Relaxed structures: C12H10Cl2HgN2O4

Biaxial strain was applied to C12H10Cl2HgN2O4 in the (001) plane. Positive strain is tensile. The atoms and the rest of the lattice relaxed, so that the only stress is the imposed one.

C12H10Cl2HgN2O4 (P-1), relaxed in HSE06+D3 (VASP):
{"group": "P-1", "cell": {"a": 3.857, "b": 6.373, "c": 14.756, "alpha": 79.56, "beta": 82.67, "gamma": 85.51}, "sites": [["C", "2i", 0.0642, 0.1445, 0.2635], ["C", "2i", 0.088, 0.1374, 0.0967], ["C", "2i", 0.1507, 0.2456, 0.1726], ["C", "2i", 0.2455, 0.4224, 0.3212], ["C", "2i", 0.2908, 0.4456, 0.1571], ["C", "2i", 0.338, 0.5354, 0.2329], ["Cl", "2i", 0.3472, 0.2294, 0.5626], ["H", "2i", 0.0473, 0.0107, 0.7215], ["H", "2i", 0.1506, 0.149, 0.9649], ["H", "2i", 0.2812, 0.4858, 0.3825], ["H", "2i", 0.3609, 0.5281, 0.0871], ["H", "2i", 0.4482, 0.6897, 0.2244], ["Hg", "1b", 0, 0, 0.5], ["N", "2i", 0.1112, 0.231, 0.3359], ["O", "2i", 0.0693, 0.0291, 0.8884], ["O", "2i", 0.2094, 0.2307, 0.0134]]}

C12H10Cl2HgN2O4 (P-1), -1.5% biaxial strain in the (001) plane, relaxed in HSE06+D3 (VASP):
{"group": "P-1", "cell": {"a": 3.798, "b": 6.27, "c": 14.872, "alpha": 79.57, "beta": 83.07, "gamma": 85.4}, "sites": [["C", "2i", 0.0629, 0.1423, 0.2631], ["C", "2i", 0.0887, 0.1366, 0.0972], ["C", "2i", 0.152, 0.2449, 0.1731], ["C", "2i", 0.2486, 0.4236, 0.3209], ["C", "2i", 0.2956, 0.4475, 0.1582], ["C", "2i", 0.3436, 0.5383, 0.2335], ["Cl", "2i", 0.3462, 0.2353, 0.5617], ["H", "2i", 0.0516, 0.0147, 0.7224], ["H", "2i", 0.1528, 0.1507, 0.9663], ["H", "2i", 0.2851, 0.4875, 0.3818], ["H", "2i", 0.3677, 0.5308, 0.0889], ["H", "2i", 0.4571, 0.6943, 0.2254], ["Hg", "1b", 0, 0, 0.5], ["N", "2i", 0.1109, 0.2298, 0.335], ["O", "2i", 0.0715, 0.0321, 0.889], ["O", "2i", 0.2124, 0.2322, 0.015]]}

C12H10Cl2HgN2O4 (P-1), -1.5% biaxial strain in the (001) plane, relaxed in rVV10 (our DFT code):
{"group": "P-1", "cell": {"a": 3.752, "b": 6.326, "c": 14.605, "alpha": 99.23, "beta": 95.73, "gamma": 96.79}, "sites": [["C", "2i", 0.1905, 0.8652, 0.099], ["C", "2i", 0.3275, 0.7583, 0.1757], ["C", "2i", 0.3309, 0.8634, 0.2679], ["C", "2i", 0.4333, 0.5341, 0.7629], ["C", "2i", 0.4387, 0.4187, 0.6731], ["C", "2i", 0.4489, 0.5551, 0.1601], ["Cl", "2i", 0.0572, 0.2429, 0.433], ["H", "2i", 0.1156, 0.8483, 0.965], ["H", "2i", 0.2376, 0.0207, 0.2834], ["H", "2i", 0.3342, 0.6903, 0.7713], ["H", "2i", 0.3447, 0.481, 0.611], ["H", "2i", 0.4503, 0.4701, 0.0892], ["Hg", "1f", 0.5, 0, 0.5], ["N", "2i", 0.445, 0.7762, 0.3413], ["O", "2i", 0.0491, 0.0342, 0.1143], ["O", "2i", 0.2273, 0.7666, 0.0134]]}

C12H10Cl2HgN2O4 (P-1), -1.5% biaxial strain in the (001) plane, relaxed in r2SCAN+D3(BJ) (our DFT code):
{"group": "P-1", "cell": {"a": 3.694, "b": 6.401, "c": 14.528, "alpha": 98.96, "beta": 96.63, "gamma": 96.07}, "sites": [["C", "2i", 0.1888, 0.8669, 0.099], ["C", "2i", 0.3227, 0.7607, 0.1768], ["C", "2i", 0.3257, 0.8648, 0.2685], ["C", "2i", 0.4411, 0.5595, 0.1625], ["C", "2i", 0.4447, 0.5289, 0.7597], ["C", "2i", 0.4501, 0.4141, 0.6705], ["Cl", "2i", 0.0472, 0.2353, 0.434], ["H", "2i", 0.1149, 0.8504, 0.9658], ["H", "2i", 0.2347, 0.0206, 0.2828], ["H", "2i", 0.3485, 0.6837, 0.767], ["H", "2i", 0.3591, 0.4761, 0.6078], ["H", "2i", 0.4422, 0.4756, 0.0919], ["Hg", "1f", 0.5, 0, 0.5], ["N", "2i", 0.4371, 0.7787, 0.3427], ["O", "2i", 0.0501, 0.0342, 0.1132], ["O", "2i", 0.2255, 0.7695, 0.0147]]}

C12H10Cl2HgN2O4 (P-1), -3% biaxial strain in the (001) plane, relaxed in HSE06+D3 (VASP):
{"group": "P-1", "cell": {"a": 3.742, "b": 6.175, "c": 15.015, "alpha": 79.33, "beta": 83.83, "gamma": 85.42}, "sites": [["C", "2i", 0.0675, 0.1384, 0.262], ["C", "2i", 0.0915, 0.1341, 0.0974], ["C", "2i", 0.1575, 0.2425, 0.1729], ["C", "2i", 0.256, 0.4243, 0.319], ["C", "2i", 0.3037, 0.4479, 0.1582], ["C", "2i", 0.3531, 0.5403, 0.2326], ["Cl", "2i", 0.3417, 0.2412, 0.5609], ["H", "2i", 0.0486, 0.0211, 0.7235], ["H", "2i", 0.1536, 0.1522, 0.9676], ["H", "2i", 0.2922, 0.4898, 0.3793], ["H", "2i", 0.3765, 0.532, 0.0896], ["H", "2i", 0.4692, 0.6984, 0.2245], ["Hg", "1b", 0, 0, 0.5], ["N", "2i", 0.1162, 0.2277, 0.3332], ["O", "2i", 0.0714, 0.0369, 0.8897], ["O", "2i", 0.2155, 0.2329, 0.0164]]}

C12H10Cl2HgN2O4 (P-1), -3% biaxial strain in the (001) plane, relaxed in rVV10 (our DFT code):
{"group": "P-1", "cell": {"a": 3.696, "b": 6.23, "c": 14.807, "alpha": 99.53, "beta": 96.39, "gamma": 96.76}, "sites": [["C", "2i", 0.1921, 0.8666, 0.0991], ["C", "2i", 0.3304, 0.7592, 0.1754], ["C", "2i", 0.3311, 0.8653, 0.2666], ["C", "2i", 0.4261, 0.5375, 0.7641], ["C", "2i", 0.4345, 0.4209, 0.6753], ["C", "2i", 0.4552, 0.5534, 0.16], ["Cl", "2i", 0.0695, 0.2477, 0.4346], ["H", "2i", 0.1189, 0.8471, 0.9664], ["H", "2i", 0.235, 0.0247, 0.2821], ["H", "2i", 0.3234, 0.6954, 0.7725], ["H", "2i", 0.3404, 0.4843, 0.6138], ["H", "2i", 0.4583, 0.4678, 0.0898], ["Hg", "1f", 0.5, 0, 0.5], ["N", "2i", 0.4455, 0.7764, 0.3392], ["O", "2i", 0.0463, 0.0376, 0.1135], ["O", "2i", 0.2322, 0.7658, 0.0149]]}

C12H10Cl2HgN2O4 (P-1), -3% biaxial strain in the (001) plane, relaxed in r2SCAN+D3(BJ) (our DFT code):
{"group": "P-1", "cell": {"a": 3.64, "b": 6.304, "c": 14.723, "alpha": 79.16, "beta": 83.08, "gamma": 83.96}, "sites": [["C", "2i", 0.061, 0.1342, 0.2668], ["C", "2i", 0.0923, 0.1322, 0.0989], ["C", "2i", 0.1512, 0.239, 0.176], ["C", "2i", 0.2309, 0.417, 0.3264], ["C", "2i", 0.2877, 0.4428, 0.1616], ["C", "2i", 0.327, 0.5329, 0.2382], ["Cl", "2i", 0.3702, 0.2405, 0.5643], ["H", "2i", 0.0476, 0.0237, 0.7189], ["H", "2i", 0.151, 0.1508, 0.967], ["H", "2i", 0.2607, 0.48, 0.3883], ["H", "2i", 0.3601, 0.5273, 0.0917], ["H", "2i", 0.4343, 0.6895, 0.2307], ["Hg", "1b", 0, 0, 0.5], ["N", "2i", 0.1004, 0.2218, 0.3399], ["O", "2i", 0.0644, 0.0371, 0.8877], ["O", "2i", 0.2148, 0.2315, 0.0158]]}

C12H10Cl2HgN2O4 (P-1), -4.5% biaxial strain in the (001) plane, relaxed in HSE06+D3 (VASP):
{"group": "P-1", "cell": {"a": 3.685, "b": 6.08, "c": 15.154, "alpha": 79.36, "beta": 84.37, "gamma": 85.43}, "sites": [["C", "2i", 0.0698, 0.1343, 0.2612], ["C", "2i", 0.0935, 0.1321, 0.0977], ["C", "2i", 0.1609, 0.2403, 0.1731], ["C", "2i", 0.2611, 0.4242, 0.3182], ["C", "2i", 0.3096, 0.4486, 0.159], ["C", "2i", 0.3599, 0.5422, 0.233], ["Cl", "2i", 0.3385, 0.2465, 0.5606], ["H", "2i", 0.0481, 0.0274, 0.7249], ["H", "2i", 0.1547, 0.154, 0.9689], ["H", "2i", 0.2977, 0.4905, 0.378], ["H", "2i", 0.3831, 0.534, 0.0912], ["H", "2i", 0.4785, 0.7023, 0.2252], ["Hg", "1b", 0, 0, 0.5], ["N", "2i", 0.119, 0.2247, 0.3319], ["O", "2i", 0.0718, 0.0413, 0.8905], ["O", "2i", 0.2183, 0.2339, 0.018]]}

C12H10Cl2HgN2O4 (P-1), -4.5% biaxial strain in the (001) plane, relaxed in rVV10 (our DFT code):
{"group": "P-1", "cell": {"a": 3.64, "b": 6.134, "c": 15.021, "alpha": 78.49, "beta": 83.18, "gamma": 83.26}, "sites": [["C", "2i", 0.0679, 0.1328, 0.2651], ["C", "2i", 0.0943, 0.1323, 0.0992], ["C", "2i", 0.1589, 0.24, 0.1749], ["C", "2i", 0.2494, 0.4232, 0.3222], ["C", "2i", 0.3022, 0.4487, 0.1596], ["C", "2i", 0.3476, 0.5412, 0.2345], ["Cl", "2i", 0.3518, 0.2526, 0.5642], ["H", "2i", 0.0461, 0.0289, 0.7195], ["H", "2i", 0.1538, 0.1542, 0.968], ["H", "2i", 0.2831, 0.4878, 0.3829], ["H", "2i", 0.3757, 0.5349, 0.0902], ["H", "2i", 0.4622, 0.701, 0.226], ["Hg", "1b", 0, 0, 0.5], ["N", "2i", 0.1114, 0.2233, 0.3368], ["O", "2i", 0.0695, 0.0406, 0.8874], ["O", "2i", 0.22, 0.2354, 0.0164]]}

C12H10Cl2HgN2O4 (P-1), -4.5% biaxial strain in the (001) plane, relaxed in r2SCAN+D3(BJ) (our DFT code):
{"group": "P-1", "cell": {"a": 3.585, "b": 6.207, "c": 14.898, "alpha": 78.99, "beta": 84.08, "gamma": 83.98}, "sites": [["C", "2i", 0.0688, 0.1311, 0.265], ["C", "2i", 0.0964, 0.1303, 0.0989], ["C", "2i", 0.1591, 0.2371, 0.1753], ["C", "2i", 0.2447, 0.4178, 0.3237], ["C", "2i", 0.2985, 0.4437, 0.1612], ["C", "2i", 0.3414, 0.5352, 0.2368], ["Cl", "2i", 0.3518, 0.2469, 0.563], ["H", "2i", 0.0425, 0.0288, 0.7208], ["H", "2i", 0.1512, 0.1524, 0.9684], ["H", "2i", 0.2763, 0.4818, 0.3849], ["H", "2i", 0.3706, 0.5292, 0.0922], ["H", "2i", 0.452, 0.6938, 0.2292], ["Hg", "1b", 0, 0, 0.5], ["N", "2i", 0.1105, 0.2202, 0.3372], ["O", "2i", 0.0627, 0.0414, 0.8886], ["O", "2i", 0.2179, 0.2325, 0.0172]]}

C12H10Cl2HgN2O4 (P-1), -4.5% biaxial strain in the (001) plane, other dimensions held, relaxed in HSE06+D3 (VASP):
{"group": "P-1", "cell": {"a": 3.684, "b": 6.08, "c": 14.724, "alpha": 80.21, "beta": 82.91, "gamma": 85.42}, "sites": [["C", "2i", 0.0614, 0.1376, 0.2655], ["C", "2i", 0.0915, 0.1358, 0.0982], ["C", "2i", 0.1554, 0.245, 0.1756], ["C", "2i", 0.2485, 0.4264, 0.3261], ["C", "2i", 0.3027, 0.4533, 0.162], ["C", "2i", 0.3493, 0.5456, 0.2389], ["Cl", "2i", 0.3592, 0.2427, 0.5645], ["H", "2i", 0.056, 0.024, 0.7211], ["H", "2i", 0.1535, 0.1536, 0.9657], ["H", "2i", 0.2839, 0.4906, 0.3883], ["H", "2i", 0.3785, 0.5391, 0.0925], ["H", "2i", 0.4669, 0.7056, 0.2321], ["Hg", "1b", 0, 0, 0.5], ["N", "2i", 0.1077, 0.2271, 0.3388], ["O", "2i", 0.0723, 0.0387, 0.8886], ["O", "2i", 0.2165, 0.2361, 0.016]]}

C12H10Cl2HgN2O4 (P-1), -4.5% biaxial strain in the (001) plane, other dimensions held, relaxed in rVV10 (our DFT code):
{"group": "P-1", "cell": {"a": 3.64, "b": 6.133, "c": 14.391, "alpha": 98.43, "beta": 94.81, "gamma": 96.76}, "sites": [["C", "2i", 0.1978, 0.8646, 0.0986], ["C", "2i", 0.3398, 0.7563, 0.1763], ["C", "2i", 0.3414, 0.8664, 0.2685], ["C", "2i", 0.4106, 0.5423, 0.76], ["C", "2i", 0.4178, 0.4216, 0.67], ["C", "2i", 0.4658, 0.5475, 0.1616], ["Cl", "2i", 0.0684, 0.2525, 0.4301], ["H", "2i", 0.1121, 0.8455, 0.9629], ["H", "2i", 0.2429, 0.0278, 0.283], ["H", "2i", 0.3044, 0.7019, 0.7673], ["H", "2i", 0.3186, 0.4825, 0.6066], ["H", "2i", 0.4669, 0.4597, 0.0903], ["Hg", "1f", 0.5, 0, 0.5], ["N", "2i", 0.459, 0.7779, 0.3432], ["O", "2i", 0.0542, 0.0399, 0.1144], ["O", "2i", 0.2311, 0.7619, 0.0126]]}

C12H10Cl2HgN2O4 (P-1), -4.5% biaxial strain in the (001) plane, other dimensions held, relaxed in r2SCAN+D3(BJ) (our DFT code):
{"group": "P-1", "cell": {"a": 3.583, "b": 6.207, "c": 14.317, "alpha": 98.01, "beta": 95.57, "gamma": 96.04}, "sites": [["C", "2i", 0.1967, 0.8655, 0.0985], ["C", "2i", 0.3354, 0.7578, 0.1774], ["C", "2i", 0.3363, 0.8666, 0.2689], ["C", "2i", 0.4219, 0.538, 0.7565], ["C", "2i", 0.4287, 0.418, 0.6673], ["C", "2i", 0.4583, 0.5509, 0.1642], ["Cl", "2i", 0.0578, 0.2451, 0.4307], ["H", "2i", 0.1118, 0.8477, 0.9637], ["H", "2i", 0.2396, 0.0264, 0.2821], ["H", "2i", 0.3192, 0.6964, 0.7624], ["H", "2i", 0.3325, 0.4789, 0.6033], ["H", "2i", 0.4593, 0.4642, 0.0933], ["Hg", "1f", 0.5, 0, 0.5], ["N", "2i", 0.4515, 0.7794, 0.3445], ["O", "2i", 0.0559, 0.0391, 0.1131], ["O", "2i", 0.2303, 0.7647, 0.0138]]}
